Relaxed structures: Hg5ZnSe2Te4

In Hg5ZnSe2Te4, every Zn atom was replaced by Be, Mg or Mn. Each began in the structure of Hg5ZnSe2Te4, and the atoms and the lattice relaxed within its symmetry.

Hg5ZnSe2Te4 (P3m1), relaxed in PBEsol (our DFT code):
{"group": "P3m1", "cell": {"a": 4.463, "c": 21.885}, "sites": [["Hg", "1a", 0, 0, 0.8344], ["Hg", "1b", "1/3", "2/3", 0.0099], ["Hg", "1b", "1/3", "2/3", 0.4998], ["Hg", "1c", "2/3", "1/3", 0.1682], ["Hg", "1c", "2/3", "1/3", 0.6572], ["Se", "1b", "1/3", "2/3", 0.1306], ["Se", "1b", "1/3", "2/3", 0.6205], ["Te", "1a", 0, 0, 0.4522], ["Te", "1a", 0, 0, 0.9618], ["Te", "1c", "2/3", "1/3", 0.2972], ["Te", "1c", "2/3", "1/3", 0.786], ["Zn", "1a", 0, 0, 0.3322]]}

Hg5ZnSe2Te4 (P3m1), relaxed in r2SCAN+rVV10 (our DFT code):
{"group": "P3m1", "cell": {"a": 4.472, "c": 21.946}, "sites": [["Hg", "1a", 0, 0, 0.8346], ["Hg", "1b", "1/3", "2/3", 0.0101], ["Hg", "1b", "1/3", "2/3", 0.4999], ["Hg", "1c", "2/3", "1/3", 0.1683], ["Hg", "1c", "2/3", "1/3", 0.6572], ["Se", "1b", "1/3", "2/3", 0.1307], ["Se", "1b", "1/3", "2/3", 0.6204], ["Te", "1a", 0, 0, 0.452], ["Te", "1a", 0, 0, 0.9619], ["Te", "1c", "2/3", "1/3", 0.2971], ["Te", "1c", "2/3", "1/3", 0.7857], ["Zn", "1a", 0, 0, 0.3321]]}

Hg5ZnSe2Te4 (P3m1), relaxed in LDA (CP2K):
{"group": "P3m1", "cell": {"a": 4.433, "c": 21.754}, "sites": [["Hg", "1a", 0, 0, 0.8345], ["Hg", "1b", "1/3", "2/3", 0.0105], ["Hg", "1b", "1/3", "2/3", 0.5001], ["Hg", "1c", "2/3", "1/3", 0.168], ["Hg", "1c", "2/3", "1/3", 0.6566], ["Se", "1b", "1/3", "2/3", 0.131], ["Se", "1b", "1/3", "2/3", 0.6206], ["Te", "1a", 0, 0, 0.452], ["Te", "1a", 0, 0, 0.962], ["Te", "1c", "2/3", "1/3", 0.2972], ["Te", "1c", "2/3", "1/3", 0.7856], ["Zn", "1a", 0, 0, 0.332]]}

Hg5BeSe2Te4 (P3m1), relaxed in PBEsol (our DFT code):
{"group": "P3m1", "cell": {"a": 4.407, "c": 21.742}, "sites": [["Be", "1a", 0, 0, 0.3334], ["Hg", "1a", 0, 0, 0.8349], ["Hg", "1b", "1/3", "2/3", 0.0136], ["Hg", "1b", "1/3", "2/3", 0.4946], ["Hg", "1c", "2/3", "1/3", 0.1749], ["Hg", "1c", "2/3", "1/3", 0.6546], ["Se", "1b", "1/3", "2/3", 0.1343], ["Se", "1b", "1/3", "2/3", 0.6153], ["Te", "1a", 0, 0, 0.4441], ["Te", "1a", 0, 0, 0.9625], ["Te", "1c", "2/3", "1/3", 0.3043], ["Te", "1c", "2/3", "1/3", 0.7835]]}

Hg5BeSe2Te4 (P3m1), relaxed in r2SCAN+rVV10 (our DFT code):
{"group": "P3m1", "cell": {"a": 4.414, "c": 21.848}, "sites": [["Be", "1a", 0, 0, 0.3336], ["Hg", "1a", 0, 0, 0.8352], ["Hg", "1b", "1/3", "2/3", 0.0137], ["Hg", "1b", "1/3", "2/3", 0.495], ["Hg", "1c", "2/3", "1/3", 0.1748], ["Hg", "1c", "2/3", "1/3", 0.6549], ["Se", "1b", "1/3", "2/3", 0.134], ["Se", "1b", "1/3", "2/3", 0.6152], ["Te", "1a", 0, 0, 0.4442], ["Te", "1a", 0, 0, 0.9623], ["Te", "1c", "2/3", "1/3", 0.3037], ["Te", "1c", "2/3", "1/3", 0.7833]]}

Hg5MgSe2Te4 (P3m1), relaxed in r2SCAN (our DFT code):
{"group": "P3m1", "cell": {"a": 4.551, "c": 22.207}, "sites": [["Hg", "1a", 0, 0, 0.8338], ["Hg", "1b", "1/3", "2/3", 0.0067], ["Hg", "1b", "1/3", "2/3", 0.5042], ["Hg", "1c", "2/3", "1/3", 0.1629], ["Hg", "1c", "2/3", "1/3", 0.6592], ["Mg", "1a", 0, 0, 0.3323], ["Se", "1b", "1/3", "2/3", 0.1272], ["Se", "1b", "1/3", "2/3", 0.6246], ["Te", "1a", 0, 0, 0.4586], ["Te", "1a", 0, 0, 0.9612], ["Te", "1c", "2/3", "1/3", 0.2915], ["Te", "1c", "2/3", "1/3", 0.7877]]}

Hg5MgSe2Te4 (P3m1), relaxed in PBEsol (our DFT code):
{"group": "P3m1", "cell": {"a": 4.511, "c": 22.042}, "sites": [["Hg", "1a", 0, 0, 0.8338], ["Hg", "1b", "1/3", "2/3", 0.0064], ["Hg", "1b", "1/3", "2/3", 0.5049], ["Hg", "1c", "2/3", "1/3", 0.1623], ["Hg", "1c", "2/3", "1/3", 0.6594], ["Mg", "1a", 0, 0, 0.3327], ["Se", "1b", "1/3", "2/3", 0.1267], ["Se", "1b", "1/3", "2/3", 0.6252], ["Te", "1a", 0, 0, 0.4594], ["Te", "1a", 0, 0, 0.9608], ["Te", "1c", "2/3", "1/3", 0.2906], ["Te", "1c", "2/3", "1/3", 0.7878]]}

Hg5MgSe2Te4 (P3m1), relaxed in r2SCAN+rVV10 (our DFT code):
{"group": "P3m1", "cell": {"a": 4.522, "c": 22.063}, "sites": [["Hg", "1a", 0, 0, 0.8338], ["Hg", "1b", "1/3", "2/3", 0.0067], ["Hg", "1b", "1/3", "2/3", 0.5046], ["Hg", "1c", "2/3", "1/3", 0.1624], ["Hg", "1c", "2/3", "1/3", 0.6591], ["Mg", "1a", 0, 0, 0.3323], ["Se", "1b", "1/3", "2/3", 0.1272], ["Se", "1b", "1/3", "2/3", 0.6251], ["Te", "1a", 0, 0, 0.4588], ["Te", "1a", 0, 0, 0.9611], ["Te", "1c", "2/3", "1/3", 0.2912], ["Te", "1c", "2/3", "1/3", 0.7876]]}

Hg5MnSe2Te4 (P3m1), spin-polarized, not the ground state, relaxed in PBEsol (our DFT code):
{"group": "P3m1", "cell": {"a": 4.491, "c": 21.845}, "sites": [["Hg", "1a", 0, 0, 0.8343], ["Hg", "1b", "1/3", "2/3", 0.0091], ["Hg", "1b", "1/3", "2/3", 0.5012], ["Hg", "1c", "2/3", "1/3", 0.1658], ["Hg", "1c", "2/3", "1/3", 0.6579], ["Mn", "1a", 0, 0, 0.3313], ["Se", "1b", "1/3", "2/3", 0.1304], ["Se", "1b", "1/3", "2/3", 0.6219], ["Te", "1a", 0, 0, 0.4528], ["Te", "1a", 0, 0, 0.9622], ["Te", "1c", "2/3", "1/3", 0.2962], ["Te", "1c", "2/3", "1/3", 0.7869]]}

Hg5MnSe2Te4 (P3m1), spin-polarized, not the ground state, relaxed in r2SCAN+rVV10 (our DFT code):
{"group": "P3m1", "cell": {"a": 4.509, "c": 21.964}, "sites": [["Hg", "1a", 0, 0, 0.8341], ["Hg", "1b", "1/3", "2/3", 0.0081], ["Hg", "1b", "1/3", "2/3", 0.5026], ["Hg", "1c", "2/3", "1/3", 0.1645], ["Hg", "1c", "2/3", "1/3", 0.6583], ["Mn", "1a", 0, 0, 0.3319], ["Se", "1b", "1/3", "2/3", 0.1291], ["Se", "1b", "1/3", "2/3", 0.6232], ["Te", "1a", 0, 0, 0.4552], ["Te", "1a", 0, 0, 0.9618], ["Te", "1c", "2/3", "1/3", 0.2941], ["Te", "1c", "2/3", "1/3", 0.7871]]}

Hg5MnSe2Te4 (P3m1), spin-polarized, not the ground state, relaxed in LDA (CP2K):
{"group": "P3m1", "cell": {"a": 4.462, "c": 21.703}, "sites": [["Hg", "1a", 0, 0, 0.8343], ["Hg", "1b", "1/3", "2/3", 0.0097], ["Hg", "1b", "1/3", "2/3", 0.5014], ["Hg", "1c", "2/3", "1/3", 0.1656], ["Hg", "1c", "2/3", "1/3", 0.6571], ["Mn", "1a", 0, 0, 0.3311], ["Se", "1b", "1/3", "2/3", 0.1308], ["Se", "1b", "1/3", "2/3", 0.622], ["Te", "1a", 0, 0, 0.4528], ["Te", "1a", 0, 0, 0.9624], ["Te", "1c", "2/3", "1/3", 0.2962], ["Te", "1c", "2/3", "1/3", 0.7865]]}
